Relaxed structures from a DFT study of interstitial B in CdS (P63mc)

They can include metastable forms and reference structures, such as a clean host or a free molecule. Learned potentials proposed many of the starting structures, and made any amorphous part.

A periodic cell (BCd24S24, charge +3), relaxed in r2SCAN+rVV10:
49
Lattice="8.2872 0 -6.7361 -4.1436 7.1769 -6.7361 4.1436 7.1769 6.7361" pbc="T T T"
B 4.161 7.187 -11.061
S 4.132 4.76 -7.501
S 2.054 8.374 -7.507
S 6.232 8.375 -7.511
Cd 2.071 5.978 -6.768
Cd 6.195 5.983 -6.77
Cd 4.141 9.552 -6.783
S 8.305 1.851 -4.253
S -2.532 6.273 -4.258
S 4.218 9.582 -4.254
S 6.715 13.444 -4.263
S 4.018 2.488 -4.246
S 6.198 5.941 -4.243
S 2.034 6.033 -4.242
S 8.292 9.418 -4.238
S 0.175 9.66 -4.246
Cd 4.11 4.856 -3.37
Cd 6.194 8.319 -3.358
Cd 2.17 8.379 -3.36
Cd 5.907 1.379 -3.198
Cd 0.356 4.59 -3.189
Cd 8.284 5.189 -3.2
Cd -1.726 8.574 -3.199
Cd 8.312 11.609 -3.193
Cd 3.788 11.749 -3.193
S 2.083 1.224 -0.853
S 4.132 4.791 -0.861
S 2.084 8.362 -0.853
S 10.318 8.36 -0.857
S 0.014 11.924 -0.856
S -0.013 4.77 -0.755
S 8.293 4.784 -0.765
S 6.199 8.352 -0.85
S 4.13 11.954 -0.757
Cd -0.032 2.344 -0.115
Cd 10.4 5.972 -0.115
Cd 2.043 13.19 -0.123
Cd 4.122 2.431 -0.016
Cd 2.09 5.993 -0.025
Cd 6.176 5.978 -0.023
Cd 4.147 9.523 -0.01
Cd 8.252 9.518 -0.018
Cd 0.048 9.554 -0.009
S 2.099 5.926 2.504
S 6.258 6.04 2.506
S 4.094 9.575 2.516
Cd 4.192 4.845 3.361
Cd 2.099 8.311 3.359
Cd 6.171 8.395 3.362

A periodic cell (BCd24S24, charge +1), relaxed in r2SCAN+rVV10:
49
Lattice="8.2872 0 -6.7361 -4.1436 7.1769 -6.7361 4.1436 7.1769 6.7361" pbc="T T T"
Cd 4.214 4.796 -10.131
Cd 6.384 8.203 -9.735
Cd 1.874 8.259 -9.722
S 4.147 9.524 -9.576
S 4.161 4.751 -7.593
S 6.324 8.14 -7.232
S 1.825 8.318 -7.224
Cd 6.347 5.659 -6.698
Cd 2.033 5.838 -6.715
Cd 4.128 9.522 -6.75
Cd 8.249 2.339 -5.189
S 4.263 2.308 -4.326
S -2.07 6.059 -4.322
S 6.294 5.827 -4.169
S 2.092 5.887 -4.185
S -0.128 9.541 -4.167
S 4.147 9.532 -4.195
S 8.337 9.574 -4.192
S 6.299 13.241 -4.175
Cd -0.052 4.681 -3.627
Cd 2.022 8.333 -3.506
Cd 6.253 8.294 -3.515
Cd 4.185 11.971 -3.508
Cd 4.167 4.679 -3.397
Cd 8.339 4.943 -2.999
S 1.643 1.407 -1.071
S -0.027 4.243 -1.078
S 10.782 8.559 -1.094
S 6.332 8.352 -0.951
S 4.145 4.714 -0.859
S 2.02 8.203 -0.945
S -0.024 11.932 -0.86
S 4.059 12.007 -0.947
B -0.022 2.342 -0.592
S 8.4 4.943 -0.497
Cd 4.134 9.517 -0.354
Cd 1.959 5.773 -0.163
Cd 8.463 9.504 -0.161
Cd 1.992 13.279 -0.155
Cd 3.814 2.372 0.042
Cd 6.156 6.009 0.013
Cd 10.534 6.197 0.032
Cd 0.087 9.543 0.013
S 4.157 9.523 2.185
S 1.987 5.864 2.405
S 6.177 5.958 2.545
Cd 2.158 8.302 3.09
Cd 6.212 8.415 3.115
Cd 4.092 4.779 3.337

A periodic cell (BCd24S24, charge -1), relaxed in r2SCAN+rVV10:
49
Lattice="8.2872 0 -6.7361 -4.1436 7.1769 -6.7361 4.1436 7.1769 6.7361" pbc="T T T"
Cd 4.134 4.821 -10.115
Cd 2.507 8.433 -10.141
S 4.148 4.806 -7.58
S 2.041 8.375 -7.553
S 6.159 8.407 -7.602
Cd 2.062 6.001 -6.763
Cd 4.179 2.44 -6.71
Cd 6.196 6.015 -6.695
Cd -0.017 9.539 -6.659
Cd 4.068 9.612 -6.731
Cd 6.262 13.189 -6.607
S -2.085 5.968 -4.295
S 4.351 2.377 -4.214
S 2.128 5.965 -4.223
S 6.148 6.139 -4.178
S 4.193 9.611 -4.181
S 8.319 9.619 -4.228
S 0.21 9.536 -4.114
S 6.186 13.183 -4.095
B 8.171 2.762 -3.924
Cd 0.015 4.843 -3.468
Cd 4.188 4.745 -3.374
Cd -1.936 8.295 -3.368
Cd 4.087 12.001 -3.389
Cd 2.231 8.316 -3.29
Cd 6.259 8.48 -3.309
Cd 8.073 4.795 -3.107
S 2.24 1.12 -1.122
S -0.086 4.808 -0.943
S 10.318 8.34 -0.887
S 4.084 4.749 -0.825
S 2.059 8.261 -0.756
S 6.226 8.405 -0.774
S 4.141 11.933 -0.834
S -0.031 11.951 -0.82
Cd 0.056 2.283 -0.563
S 8.272 4.901 -0.562
Cd 2.061 13.181 -0.107
Cd 6.101 5.997 0.031
Cd -0.009 9.541 -0.036
Cd 4.098 9.551 0
Cd 1.984 5.82 0.123
S 1.223 2.689 1.641
S 4.196 9.588 2.542
S 6.109 5.944 2.554
S 1.958 6.008 2.625
Cd 6.378 8.379 3.105
Cd 2.093 8.386 3.291
Cd 4.006 4.763 3.365

A periodic cell (BCd24S24, atomic moments summing to 0.6 μB), relaxed in r2SCAN+rVV10:
49
Lattice="8.2872 0 -6.7361 -4.1436 7.1769 -6.7361 4.1436 7.1769 6.7361" pbc="T T T"
Cd 4.135 4.837 -10.121
S 4.148 4.794 -7.588
S 6.185 8.386 -7.568
S 2.057 8.352 -7.515
Cd 4.16 2.421 -6.745
Cd 2.07 5.962 -6.744
Cd 6.197 5.982 -6.719
Cd 0.004 9.552 -6.697
Cd 4.093 9.581 -6.708
Cd 6.244 13.173 -6.639
S -2.065 5.968 -4.279
S 4.223 2.41 -4.23
S 2.114 5.995 -4.21
S 6.168 6.079 -4.194
S 0.186 9.571 -4.158
S 4.211 9.622 -4.178
S 8.31 9.624 -4.216
S 6.223 13.267 -4.124
B 8.068 2.661 -3.915
Cd 0.026 4.82 -3.465
Cd 4.158 4.776 -3.362
Cd 4.167 12.018 -3.376
Cd 6.386 1.349 -3.321
Cd -1.785 8.243 -3.299
Cd 2.221 8.356 -3.314
Cd 6.264 8.442 -3.329
Cd 8.134 4.847 -3.187
S 2.19 1.142 -1.023
S -0.04 4.823 -0.927
S 10.313 8.334 -0.895
S 4.109 4.759 -0.821
S 2.066 8.32 -0.785
S 6.223 8.374 -0.798
S 4.147 11.937 -0.832
S -0.028 11.959 -0.826
S 8.29 4.833 -0.672
Cd 0.022 2.331 -0.595
Cd 2.064 13.159 -0.088
Cd 6.156 5.975 0.02
Cd -0.005 9.562 -0.014
Cd 4.127 9.553 0.002
Cd 2.031 5.91 0.056
S 1.136 2.645 1.762
S 6.181 5.943 2.543
S 4.167 9.569 2.546
S 1.992 5.97 2.579
Cd 6.31 8.358 3.187
Cd 2.066 8.359 3.285
Cd 4.077 4.792 3.37

A periodic cell (BCd24S24, charge +2, atomic moments summing to 0.6 μB), relaxed in r2SCAN+rVV10:
49
Lattice="8.2872 0 -6.7361 -4.1436 7.1769 -6.7361 4.1436 7.1769 6.7361" pbc="T T T"
S 3.07 6.411 -11.05
B 4.847 6.615 -10.902
Cd 6.053 8.533 -10.118
S 2.054 8.442 -7.56
S 6.163 8.376 -7.611
S 4.132 4.753 -7.441
Cd 2.097 6.076 -6.762
Cd 4.142 9.628 -6.782
Cd 8.235 2.507 -6.728
Cd 6.201 6.032 -6.702
S -2.177 5.402 -4.443
S 8.187 9.322 -4.278
S 8.268 2.745 -4.217
S 2.096 6.007 -4.245
S 6.142 5.951 -4.185
S -0.061 9.487 -4.207
S 4.124 9.532 -4.248
S 4.101 2.334 -4.118
Cd 2.033 8.358 -3.362
Cd 2.01 1.211 -3.282
Cd 6.299 1.504 -3.303
Cd 4.106 4.744 -3.345
Cd 0.171 4.794 -3.289
Cd 6.096 8.278 -3.297
Cd 3.711 11.721 -3.262
Cd 8.289 5.056 -3.232
Cd 8.118 11.416 -3.079
S 0.005 11.888 -0.959
S 4.22 11.971 -0.86
S 1.995 1.222 -0.754
S 4.108 4.79 -0.815
S -0.025 4.885 -0.829
S 2.078 8.414 -0.845
S 6.181 8.392 -0.796
S 10.333 8.465 -0.816
S 8.336 4.889 -0.697
Cd 2.068 13.134 -0.307
Cd 10.494 6.057 -0.196
Cd -0.035 9.531 -0.071
Cd 4.1 2.407 0.003
Cd 2.068 6.037 0.007
Cd 6.167 5.995 -0.016
Cd 4.124 9.577 0.041
Cd 8.234 9.517 0.116
S 6.151 6.026 2.53
S 2.076 6.075 2.533
S 4.147 9.631 2.559
Cd 4.061 4.731 3.233
Cd 2.102 8.435 3.384

A periodic cell (BCd24S24, atomic moments summing to 0.6 μB), relaxed in r2SCAN+rVV10:
49
Lattice="8.2872 0 -6.7361 -4.1436 7.1769 -6.7361 4.1436 7.1769 6.7361" pbc="T T T"
Cd 6.197 8.926 -9.879
S 4.065 4.787 -7.69
S 1.98 8.359 -7.567
S 6.1 8.517 -7.411
Cd 6.18 5.987 -7.007
Cd 2.018 5.945 -6.787
Cd 8.269 2.278 -6.698
Cd 3.966 9.639 -6.682
Cd 8.252 9.622 -6.683
B -2.432 5.876 -4.384
S 6.205 6.029 -4.394
S -0.002 9.695 -4.26
S 4.108 2.421 -4.245
S 8.202 2.417 -4.174
S 2.168 5.998 -4.247
S 4.036 9.578 -4.162
S 8.223 9.557 -4.171
S 6.039 13.177 -4.243
Cd 8.171 12.009 -3.547
Cd 6.133 1.176 -3.361
Cd 4.245 4.812 -3.429
Cd 8.208 4.858 -3.45
Cd 1.961 8.363 -3.362
Cd 6.131 8.36 -3.431
Cd 10.306 8.416 -3.333
Cd 4.041 11.954 -3.325
Cd 0.455 4.525 -3.2
S -1.328 6.423 -3.179
S 2.022 1.134 -0.872
S 4.104 4.789 -0.892
S 8.186 4.796 -0.909
S 6.149 8.39 -0.886
S -0.109 11.96 -0.893
S 1.981 8.372 -0.833
S 10.299 8.371 -0.812
S 4.033 11.986 -0.809
S 0.06 4.679 -0.714
Cd 4.042 2.395 -0.06
Cd 4.076 9.581 -0.073
Cd 8.219 9.606 -0.056
Cd 2.079 5.997 0.027
Cd 6.152 6.009 -0.05
Cd 10.256 5.955 -0.039
Cd 1.932 13.125 0.125
S 2.034 6.032 2.545
S 6.19 6.009 2.473
S 4.117 9.521 2.488
Cd 4.13 4.888 3.342
Cd 6.218 8.362 3.335

A periodic cell (BCd24S24, charge -1), relaxed in r2SCAN+rVV10:
49
Lattice="8.2872 0 -6.7361 -4.1436 7.1769 -6.7361 4.1436 7.1769 6.7361" pbc="T T T"
Cd 2.465 8.141 -9.873
S 6.204 8.42 -7.716
S 4.109 4.706 -7.594
S 2.269 8.361 -7.365
Cd 6.098 6.044 -6.816
Cd 8.003 2.473 -6.705
Cd 2.11 5.935 -6.681
Cd 4.271 9.697 -6.696
Cd 4.085 2.292 -6.426
S -0.058 9.584 -4.514
B 4.103 2.723 -4.268
S 6.19 6.178 -4.288
S 8.271 9.607 -4.333
S 6.302 13.124 -4.316
S 8.235 2.519 -4.181
S -2.11 5.999 -4.206
S 2.008 6.134 -4.175
S 4.141 9.768 -4.176
Cd 4.127 4.811 -3.56
Cd -2.06 8.444 -3.535
Cd 2.017 8.553 -3.513
Cd 0.005 4.863 -3.375
Cd 8.187 4.942 -3.398
Cd 6.189 8.514 -3.396
Cd 4.13 12.2 -3.393
Cd 8.308 11.914 -3.349
S 4.094 1.484 -2.99
S 2.04 8.428 -0.952
S 10.208 8.415 -0.966
S -0.056 11.958 -0.979
S 4.089 4.876 -0.937
S 8.243 4.875 -0.865
S 6.193 8.442 -0.896
S 4.111 12.065 -0.857
S -0.084 4.837 -0.849
S 1.743 1.176 -0.663
Cd 4.077 2.381 -0.441
Cd 2.03 6.022 -0.102
Cd 6.126 6.054 -0.091
Cd 10.361 6.057 -0.123
Cd -0.028 9.585 -0.113
Cd 4.117 9.621 -0.141
Cd 1.976 13.117 0.004
S 6.09 5.94 2.449
S 2.015 6.033 2.447
S 4.09 9.67 2.426
Cd 4.027 4.699 3.21
Cd 2.029 8.426 3.26
Cd 5.72 8.164 3.55

A periodic cell (BCd24S24, charge -1), relaxed in r2SCAN+rVV10:
49
Lattice="8.2872 0 -6.7361 -4.1436 7.1769 -6.7361 4.1436 7.1769 6.7361" pbc="T T T"
Cd 6.169 8.424 -10.123
Cd 4.113 4.8 -9.992
S 2.058 8.342 -7.573
S 6.188 8.371 -7.58
S 4.004 4.808 -7.476
Cd 4.482 2.378 -6.82
Cd 8.242 9.603 -6.757
Cd 1.898 5.968 -6.743
Cd 6.086 5.992 -6.735
Cd 4.11 9.46 -6.659
Cd 0.131 9.66 -6.656
S 4.079 2.427 -4.212
S 8.199 2.383 -4.232
S -2.162 6.022 -4.187
S 2.018 6.036 -4.191
S 6.161 5.998 -4.202
S 8.215 9.617 -4.204
S 4.103 9.569 -4.131
S -0.042 9.685 -4.122
S 6.131 13.075 -4.011
Cd 6.094 1.175 -3.386
Cd -0.067 4.81 -3.448
Cd 4.081 4.789 -3.383
Cd 2.036 1.266 -3.295
Cd 8.203 4.772 -3.327
Cd 1.996 8.407 -3.332
Cd 6.191 8.36 -3.314
Cd 3.987 11.978 -3.323
S -0.114 4.866 -0.902
S 8.042 4.608 -0.813
S 4.08 4.832 -0.841
S 2.039 8.387 -0.796
S 6.308 8.427 -0.817
S 3.93 12.026 -0.803
S 2.253 1.269 -0.749
S -0.223 11.969 -0.721
B 10.133 8.03 -0.598
Cd 4.2 9.605 -0.198
Cd 0.142 2.554 0.01
Cd 1.986 5.968 -0.046
Cd 6.13 6.057 0.011
Cd 1.826 13.23 -0.005
Cd 9.952 5.982 0.179
S 4.245 9.678 2.311
S 1.947 5.974 2.478
S 6.101 6.047 2.564
Cd 2.088 8.488 2.917
Cd 4.028 4.922 3.509
S 3.293 8.089 5.107

A periodic cell (BCd24S24, atomic moments summing to 0.6 μB), relaxed in r2SCAN+rVV10:
49
Lattice="8.2872 0 -6.7361 -4.1436 7.1769 -6.7361 4.1436 7.1769 6.7361" pbc="T T T"
Cd 2.505 8.149 -9.901
S 4.101 4.858 -7.654
S 6.183 8.437 -7.674
S 2.164 8.396 -7.433
Cd 6.154 6.061 -6.807
Cd 8.1 2.461 -6.724
Cd 2.042 5.973 -6.717
Cd 4.209 9.676 -6.705
Cd 4.076 2.513 -6.627
B 4.101 2.756 -4.399
S -0.034 9.578 -4.421
S 6.222 6.123 -4.275
S 8.256 9.587 -4.299
S 6.247 13.132 -4.279
S 8.284 2.498 -4.2
S -2.102 6.005 -4.219
S 1.998 6.073 -4.206
S 4.138 9.687 -4.187
Cd 4.138 4.879 -3.569
Cd -2.047 8.424 -3.481
Cd 2.035 8.481 -3.473
Cd -0.024 4.838 -3.365
Cd 8.241 4.907 -3.385
Cd 10.29 8.411 -3.418
Cd 6.191 8.47 -3.366
Cd 8.296 11.926 -3.42
Cd 4.113 12.095 -3.389
S 4.088 1.561 -3.171
S 4.095 4.846 -0.977
S 8.237 4.861 -0.856
S 2.028 8.411 -0.925
S 10.23 8.446 -0.892
S -0.074 11.981 -0.923
S 4.093 12.03 -0.86
S -0.06 4.83 -0.844
S 6.196 8.444 -0.849
S 1.851 1.184 -0.734
Cd 4.071 2.41 -0.293
Cd 2.049 6.013 -0.085
Cd 6.126 6.034 -0.085
Cd 10.323 6.063 -0.082
Cd -0.034 9.593 -0.091
Cd 4.095 9.606 -0.107
Cd 1.984 13.126 -0.001
S 6.106 5.92 2.459
S 2.041 6.029 2.462
S 4.05 9.646 2.453
Cd 4.041 4.71 3.272
Cd 5.685 8.134 3.515

A periodic cell (BCd48S48, charge +3), relaxed in r2SCAN+rVV10:
97
Lattice="0 0 13.4722 12.4308 7.1769 0 0 14.3539 0" pbc="T T T"
B 0.014 0.008 2.417
S 0.014 1.847 2.478
S 2.113 5.919 2.48
S 6.264 6.05 2.482
S 10.853 6.266 2.474
S 0.01 9.41 2.464
S 4.078 9.576 2.483
S 8.155 9.66 2.462
S 10.333 13.101 2.483
S 6.186 13.222 2.482
S 1.606 13.442 2.475
S 8.369 16.749 2.482
S 4.302 16.832 2.462
Cd 4.212 4.845 3.377
Cd 2.098 8.297 3.379
Cd 6.151 8.406 3.379
Cd 8.238 12.024 3.386
Cd 10.352 15.478 3.388
Cd 6.306 15.574 3.388
Cd 0.007 5.172 3.517
Cd 4.488 11.773 3.52
Cd 7.957 18.944 3.518
Cd 2.42 1.397 3.561
Cd 10.037 8.57 3.557
Cd 0.017 11.586 3.558
S 4.167 4.782 5.892
S 2.061 8.345 5.893
S 6.201 8.391 5.893
S 12.428 11.938 5.939
S 4.125 11.968 5.942
S 8.266 11.967 5.899
S 10.36 15.523 5.901
S 6.234 15.556 5.9
S 8.3 19.141 5.943
S 10.329 8.385 5.989
S 2.105 15.564 5.99
S 12.429 19.1 5.991
Cd 0.002 2.377 6.784
Cd 2.102 5.963 6.756
Cd 6.206 6.012 6.755
Cd 4.116 9.542 6.756
Cd 8.232 9.603 6.797
Cd 10.331 13.146 6.774
Cd 2.059 13.159 6.789
Cd 6.221 13.177 6.775
Cd 8.305 16.721 6.777
Cd 12.426 16.673 6.796
Cd 4.208 16.773 6.798
Cd 10.363 20.335 6.786
S 0 2.387 9.299
S 2.069 5.96 9.273
S 6.233 5.984 9.272
S 0.002 9.54 9.302
S 4.13 9.576 9.273
S 8.268 9.579 9.303
S 10.364 13.14 9.288
S 2.072 13.157 9.303
S 6.202 13.156 9.289
S 4.167 16.756 9.303
S 8.298 16.754 9.291
S 10.361 20.331 9.302
Cd 2.092 1.206 10.072
Cd 0.004 4.781 10.111
Cd 4.157 4.802 10.079
Cd 8.285 4.785 10.114
Cd 2.083 8.348 10.081
Cd 6.193 8.372 10.078
Cd 10.341 8.38 10.071
Cd 0.001 11.935 10.071
Cd 4.143 11.954 10.112
Cd 8.279 11.975 10.094
Cd 6.234 15.545 10.093
Cd 10.352 15.53 10.092
S 2.102 1.218 12.618
S 4.161 4.799 12.612
S 2.08 8.35 12.613
S 6.196 8.378 12.611
S 10.328 8.386 12.617
S 0.006 11.924 12.618
S 8.277 11.973 12.623
S 10.357 15.533 12.622
S 6.233 15.552 12.623
S 0.002 4.764 12.664
S 8.305 4.794 12.668
S 4.129 11.968 12.665
Cd 12.426 9.542 13.307
Cd 2.054 13.175 13.302
Cd 10.388 20.342 13.306
Cd 4.179 2.416 13.385
Cd 2.087 5.969 13.398
Cd 6.218 5.997 13.401
Cd 0.007 9.525 13.386
Cd 4.131 9.561 13.401
Cd 8.25 9.584 13.383
Cd 6.215 13.167 13.4
Cd 10.352 13.15 13.4
Cd 8.299 16.74 13.398

A periodic cell (BCd48S48, charge +1), relaxed in r2SCAN+rVV10:
97
Lattice="0 0 13.4722 12.4308 7.1769 0 0 14.3539 0" pbc="T T T"
Cd 6.235 5.998 0.038
Cd 6.181 13.171 0.038
Cd 12.429 16.715 0.04
Cd 12.429 9.57 1.53
S 4.054 2.365 2.471
S 2.009 5.922 2.474
S 10.383 6.077 2.471
S 8.377 9.546 2.474
S 4.147 9.576 2.479
S 10.435 13.088 2.469
S 2.051 13.25 2.472
S 8.293 16.745 2.476
S 6.214 5.975 2.562
S -0.001 9.578 2.563
S 6.226 13.161 2.561
Cd 4.116 4.764 3.325
Cd 2.094 8.342 3.299
Cd 6.239 8.408 3.297
Cd 4.106 11.971 3.299
Cd 8.323 11.95 3.324
Cd 10.34 15.504 3.301
Cd 6.194 15.596 3.302
Cd 8.339 19.138 3.3
Cd 12.428 19.177 3.325
Cd 0.009 5.003 3.705
Cd 10.17 8.269 3.705
Cd 2.263 15.44 3.705
S 0.005 2.392 3.852
S 2.088 8.386 5.846
S 6.196 8.384 5.844
S 4.144 11.942 5.845
S 6.235 15.565 5.849
S 10.337 15.562 5.848
S 8.289 19.115 5.848
S 4.145 4.792 5.868
S 0.006 11.96 5.868
S 8.281 11.964 5.867
S -0.001 4.939 6.2
S 10.225 8.299 6.2
S 2.205 15.474 6.2
Cd 0.002 2.393 6.619
Cd 6.237 5.993 6.671
Cd 4.143 9.57 6.719
Cd 6.195 13.172 6.672
Cd 8.287 16.747 6.743
Cd 12.429 16.726 6.671
Cd 2.172 6.06 6.816
Cd 8.168 9.621 6.815
Cd 2.09 13.033 6.82
Cd 10.25 13.232 6.815
Cd 4.26 16.807 6.813
Cd 10.352 20.205 6.811
S 0.003 2.395 9.131
S 6.223 5.989 9.228
S 0.003 9.563 9.228
S 6.208 13.163 9.228
S 2.124 6.024 9.343
S 4.144 9.571 9.278
S 8.229 9.596 9.341
S 2.083 13.097 9.346
S 10.318 13.191 9.343
S 8.289 16.748 9.294
S 4.194 16.768 9.34
S 10.355 20.285 9.339
Cd 2.064 1.195 9.882
Cd 0.011 4.782 9.88
Cd 10.36 8.386 9.874
Cd 4.185 4.803 10.138
Cd 8.246 4.784 10.135
Cd 6.18 8.342 10.142
Cd 2.062 8.424 10.144
Cd 4.192 11.947 10.143
Cd 8.252 11.991 10.139
Cd 6.242 15.515 10.137
Cd 10.379 15.592 10.137
Cd 12.427 19.097 10.14
S 1.657 1.432 12.429
S 10.765 8.613 12.423
S 12.43 11.488 12.427
S 4.156 4.794 12.671
S 8.357 4.858 12.674
S 2.048 8.274 12.681
S 6.311 8.405 12.68
S 4.061 12.031 12.68
S 8.265 11.973 12.672
S 10.382 15.448 12.676
S 6.113 15.579 12.676
S 12.424 19.118 12.672
B 12.427 9.57 12.885
Cd 3.94 2.38 13.386
Cd 1.959 5.811 13.392
Cd 10.444 6.164 13.385
Cd 4.142 9.57 13.414
Cd 8.489 9.56 13.391
Cd 10.466 12.988 13.384
Cd 1.972 13.337 13.39
Cd 8.286 16.747 13.408

A periodic cell (BCd48S48, charge -1), relaxed in r2SCAN+rVV10:
97
Lattice="0 0 13.4722 12.4308 7.1769 0 0 14.3539 0" pbc="T T T"
Cd 2.108 5.954 0.017
Cd 6.168 5.964 0.024
Cd 10.364 6.014 -0.001
Cd 8.245 9.539 0.044
Cd 10.338 13.183 0.008
Cd 0.022 9.541 0.05
Cd 12.251 9.667 0.131
Cd 2.037 13.095 0.08
Cd 6.239 13.091 0.103
Cd 8.444 16.842 0.131
S 4.138 2.403 2.276
S 10.346 5.999 2.543
S 4.13 9.609 2.538
S 10.345 13.185 2.549
S 2.079 5.995 2.557
S 6.193 5.998 2.558
S 8.275 9.565 2.579
S 12.379 9.627 2.642
S 2.064 13.139 2.604
S 6.206 13.139 2.62
S 12.417 16.749 2.581
S 8.309 16.801 2.646
Cd 2.118 1.248 3.245
Cd 6.146 15.604 3.261
Cd 4.137 4.704 3.357
Cd 8.268 4.851 3.425
Cd 2.086 8.386 3.383
Cd 6.177 8.388 3.388
Cd 10.338 8.367 3.436
Cd 8.305 11.96 3.4
Cd 12.429 12.035 3.428
Cd 10.348 15.556 3.443
Cd 12.398 19.148 3.397
Cd 4.131 11.967 3.457
S 2.087 1.22 5.791
S 6.159 15.579 5.8
S 4.132 4.664 5.879
S 2.083 8.379 5.92
S 6.165 8.384 5.923
S 8.296 11.955 5.934
S 12.381 19.136 5.928
S 0.001 4.808 5.959
S 8.248 4.808 5.955
S 10.341 8.364 5.967
S 4.125 11.999 5.981
S 10.328 15.549 5.972
Cd 0.042 2.378 6.677
Cd 2.146 5.954 6.739
Cd 6.11 5.961 6.731
Cd 0.006 9.561 6.734
Cd 8.242 9.557 6.743
Cd 2.015 13.228 6.673
Cd 6.235 13.236 6.674
Cd 8.2 16.737 6.689
Cd 10.321 5.97 6.796
Cd 4.118 9.603 6.799
Cd 10.353 13.15 6.799
Cd 4.112 16.578 7.064
B 4.137 2.655 9.223
S 12.419 9.613 9.241
S 1.947 13.079 9.216
S 6.328 13.081 9.218
S 10.331 5.978 9.328
S 2.073 6.109 9.269
S 6.228 6.133 9.254
S 8.291 9.55 9.273
S 4.135 9.712 9.327
S 10.381 13.162 9.332
S 12.42 16.718 9.264
S 8.278 16.796 9.254
Cd 4.167 4.742 9.931
Cd 0.087 4.835 10.114
Cd 8.194 4.843 10.118
Cd 10.358 8.388 10.087
Cd 2.1 8.457 10.142
Cd 6.178 8.475 10.144
Cd 8.355 11.893 10.138
Cd 4.138 12.165 10.087
Cd 10.345 15.576 10.091
Cd 12.356 19.059 10.13
Cd 1.625 0.938 10.357
Cd 6.643 15.292 10.366
S 4.131 15.791 10.527
S 4.14 4.831 12.565
S 10.303 8.388 12.627
S 4.139 12.029 12.631
S 10.391 15.562 12.632
S 8.28 4.819 12.658
S 2.085 8.377 12.675
S 6.178 8.383 12.676
S 8.299 11.923 12.672
S 12.42 11.998 12.653
S 12.403 19.103 12.664
S 1.803 1.145 12.874
S 6.459 15.494 12.879
Cd 4.131 16.694 13.093
Cd 4.129 9.631 13.466

A periodic cell (BCd48S48, atomic moments summing to 0.6 μB), relaxed in r2SCAN+rVV10:
97
Lattice="0 0 13.4722 12.4308 7.1769 0 0 14.3539 0" pbc="T T T"
Cd 8.285 9.571 0.036
Cd 4.173 16.711 0.006
Cd 10.358 20.319 0.035
Cd 2.019 5.924 0.069
S 1.127 2.627 1.763
S 6.173 5.982 2.525
S 0.048 9.624 2.518
S 4.169 9.571 2.504
S 2.088 13.127 2.495
S 6.227 13.174 2.506
S 10.3 13.253 2.516
S 4.369 16.742 2.54
S 8.384 16.828 2.501
S 1.971 6.004 2.598
S 10.34 6.085 2.562
S 8.287 9.548 2.555
B 12.176 9.844 2.788
Cd 4.069 4.792 3.303
Cd 4.176 11.945 3.337
Cd 8.285 11.947 3.317
Cd 12.386 19.191 3.337
Cd 8.275 4.856 3.36
Cd 2.103 8.402 3.361
Cd 6.216 8.361 3.377
Cd 10.493 8.522 3.389
Cd 2.405 15.415 3.423
Cd 6.424 15.536 3.375
Cd 10.422 15.626 3.369
Cd 12.263 12.038 3.545
S 2.046 1.244 5.892
S 4.149 4.81 5.851
S 8.263 4.796 5.897
S 2.076 8.415 5.905
S 6.195 8.383 5.916
S 10.33 8.358 5.949
S 4.157 11.989 5.872
S 8.299 11.969 5.867
S 6.25 15.544 5.901
S 10.363 15.59 5.904
S 12.415 19.145 5.873
S 12.429 12.03 6.068
Cd 4.178 2.425 6.649
Cd 2.132 6.031 6.739
Cd 6.203 5.991 6.746
Cd 4.14 9.607 6.74
Cd 8.268 9.588 6.717
Cd 12.366 9.6 6.742
Cd 2.06 13.163 6.656
Cd 6.239 13.152 6.724
Cd 10.346 20.317 6.719
Cd 0.007 9.588 6.751
Cd 10.305 13.216 6.754
Cd 8.292 16.773 6.754
S 4.213 2.433 9.184
S 2.08 13.1 9.185
S 0.013 2.389 9.297
S 2.12 5.997 9.268
S 6.21 5.975 9.281
S 0.024 9.57 9.282
S 4.157 9.569 9.275
S 8.28 9.591 9.253
S 6.227 13.162 9.259
S 10.322 13.189 9.281
S 8.308 16.763 9.277
S 10.363 20.311 9.255
Cd 2.163 15.514 9.865
Cd 0.005 4.845 9.985
Cd 10.328 8.352 10.03
Cd 4.149 4.774 10.146
Cd 8.285 4.798 10.112
Cd 2.094 8.375 10.125
Cd 6.228 8.37 10.094
Cd 0.005 11.969 10.101
Cd 4.16 11.962 10.089
Cd 8.282 11.962 10.126
Cd 6.234 15.556 10.075
Cd 10.377 15.577 10.115
S 2.234 15.469 12.398
S 12.414 11.982 12.528
S 8.283 4.793 12.639
S 10.319 8.338 12.587
S 6.238 8.36 12.624
S 4.157 11.941 12.617
S 0 11.973 12.634
S 6.25 15.546 12.606
S 10.389 15.55 12.639
S 4.109 4.762 12.675
S 2.081 8.32 12.655
S 8.295 11.949 12.654
Cd 0.063 2.306 12.852
Cd 4.154 9.543 13.435
Cd 2.087 13.167 13.426
Cd 6.215 13.16 13.443
Cd 8.31 16.747 13.443
Cd 6.196 5.971 13.464
Cd 0.032 9.57 13.456
Cd 10.373 13.149 13.457
